Relaxed structures: HfWTe8

Films of HfWTe8 with (110) faces were cut to different thicknesses. Each has the bulk's composition, and bare surfaces. The in-plane lattice was held at the bulk's, and all atoms relaxed.

The (110) surface of HfWTe8 (P422), 9.3 Å film, relaxed in PBE (GPAW):
20
Lattice="7.0112 0 0 0 9.3096 0 0 0 21.9973" pbc="T T F"
Te 5.327 4.104 6.724
Te 1.684 5.206 6.724
Te 1.659 2.657 7.77
Te 5.352 6.653 7.77
W 0 4.655 8.948
Hf 3.506 4.655 8.981
Te 5.339 2.452 9.579
Te 1.672 6.857 9.579
Te 1.659 0.907 10.86
Te 5.352 8.402 10.86
Te 1.659 3.748 11.138
Te 5.352 5.562 11.138
Te 5.339 2.203 12.419
Te 1.672 7.107 12.419
W 0 0 13.049
Hf 3.506 0 13.016
Te 1.659 1.998 14.227
Te 5.352 7.312 14.227
Te 5.327 0.551 15.274
Te 1.684 8.758 15.274

The (110) surface of HfWTe8 (P422), 14.0 Å film, relaxed in PBE (GPAW):
30
Lattice="7.0112 0 0 0 9.3096 0 0 0 26.6649" pbc="T T F"
Te 5.32 4.109 6.607
Te 1.691 5.201 6.607
Te 1.653 2.664 7.6
Te 5.358 6.646 7.6
W 0 4.655 8.816
Hf 3.506 4.655 8.864
Te 5.356 2.45 9.541
Te 1.655 6.859 9.541
Te 1.652 3.845 11.002
Te 5.359 5.465 11.002
Te 1.672 0.919 11.183
Te 5.339 8.39 11.183
Te 5.352 2.141 12.473
Te 1.659 7.169 12.473
W 0 0 13.332
Hf 3.506 0 13.332
Te 1.659 2.141 14.192
Te 5.352 7.169 14.192
Te 5.339 0.919 15.482
Te 1.672 8.39 15.482
Te 5.359 3.845 15.663
Te 1.652 5.465 15.663
Te 1.655 2.45 17.124
Te 5.356 6.859 17.124
W 0 4.655 17.849
Hf 3.506 4.655 17.801
Te 5.358 2.664 19.065
Te 1.653 6.646 19.065
Te 1.691 4.109 20.058
Te 5.32 5.201 20.058

The (110) surface of HfWTe8 (P422), 18.7 Å film, relaxed in PBE (GPAW):
40
Lattice="7.0112 0 0 0 9.3096 0 0 0 31.3326" pbc="T T F"
Te 5.319 4.117 6.627
Te 1.692 5.193 6.627
Te 1.651 2.659 7.639
Te 5.36 6.651 7.639
W 0 4.655 8.836
Hf 3.506 4.655 8.886
Te 5.352 2.462 9.569
Te 1.659 6.848 9.569
Te 1.649 3.825 11.026
Te 5.363 5.485 11.026
Te 1.666 0.911 11.133
Te 5.345 8.398 11.133
Te 5.347 2.157 12.491
Te 1.664 7.152 12.491
W 0 0 13.295
Hf 3.506 0 13.29
Te 1.663 2.152 14.179
Te 5.348 7.158 14.179
Te 5.346 0.843 15.448
Te 1.665 8.467 15.448
Te 5.346 3.812 15.885
Te 1.665 5.497 15.885
Te 1.663 2.503 17.154
Te 5.348 6.807 17.154
W 0 4.655 18.038
Hf 3.506 4.655 18.043
Te 5.347 2.498 18.842
Te 1.664 6.812 18.842
Te 1.666 3.744 20.2
Te 5.345 5.566 20.2
Te 1.649 0.83 20.306
Te 5.363 8.479 20.306
Te 5.352 2.193 21.763
Te 1.659 7.116 21.763
Hf 3.506 0 22.447
W 0 0 22.496
Te 1.651 1.996 23.694
Te 5.36 7.313 23.694
Te 5.319 0.538 24.706
Te 1.692 8.772 24.706
